Ta2Mo2CN (Imm2)

The starting structure is that of Mo2N (I4_1/amd), with 1/2 of the N replaced by C and 1/2 of the Mo replaced by Ta in one ordered arrangement.

Method
Structure relaxed by r2SCAN in a DFT program. Relaxed separately: PBEsol.

Computing times, on virtual CPUs of a shared Intel Xeon server
Method | k-points | One run
r2SCAN | 11×11×11 | 3.1 min on 2 CPUs
PBEsol | 11×11×11 | 3.1 min on 1 CPU
r2SCAN+SOC | 11×11×11 | 2.3 min on 6 CPUs
HSE06 | 9×9×9 | 2 min on 6 CPUs
HSE12s | 9×9×9 | 3.2 min on 6 CPUs
One run is the wall time to compute the 6-atom cell from scratch, at fixed geometry with those k-points, plus any analysis of its bands, orbitals and charges, which differs between methods.

The formation energy's elemental references include diamond-cubic C. The plasma energy is the unscreened one, from the bands' slopes on the Fermi surface, which was sampled on a fine grid of its own, and not on the k-mesh. It is not the plasmon's energy, which is shifted by transitions between bands. Among metals that have been measured, Drude fits to optical data mostly come within 10% of such values for simple and noble metals. They are up to about 40% lower for transition metals and their compounds, and lower still for strongly correlated ones. The mean over directions is a root mean square. Spin-orbit coupling can matter with Ta: in tests on metals with 5d elements, it lowered the plasma energy by 5% typically and 17% at most. The resistivity is only the part that phonons cause in a perfect, ordered crystal, by the Boltzmann equation with harmonic phonons and no thermal expansion. In tests, half of 74 compounds measured 1.1 to 2 times r2SCAN's value, or 1.2 to 2.1 times PBEsol's, in part from their defects. A quarter measured more, carbides often several times as much, and a few about a third less than was computed. Spin-orbit coupling is left out, and can matter with Ta: in tests with Ta, W, Re, Ir and Pt, leaving it out put the resistivity 4 to 36% low. The mean over directions is the inverse of the mean conductivity, and is near a polycrystal's value.

Properties
Formation energy (eV/atom): r2SCAN gives −0.503, PBEsol gives −0.525
Volume per atom (Å³): r2SCAN gives 12.74, PBEsol gives 12.55
Resistivity from phonons at 300 K (mean over directions), in μΩ cm: r2SCAN gives 30.2, PBEsol gives 28.5
Drude plasma energy (mean over directions), in eV: r2SCAN gives 4.32, PBEsol gives 4.24

It has no band gap in r2SCAN, and the states at the Fermi level are mainly Mo d and Ta d. It has none in HSE06 or HSE12s either.

Stability
At 0 K, r2SCAN finds no imaginary vibration in a supercell of 384 atoms.

Structure
{"space_group": "Imm2 (No. 44)", "abc_angstrom": [4.337, 4.362, 8.079], "angles": [90, 90, 90], "sites": [["C", "2b", 0.5, 0, 0.2468], ["N", "2a", 0, 0, 0.5], ["Mo", "2b", 0, 0.5, 0.4879], ["Mo", "2a", 0, 0, 0.2394], ["Ta", "2b", 0, 0.5, 0.0118], ["Ta", "2a", 0, 0, 0.7642]]}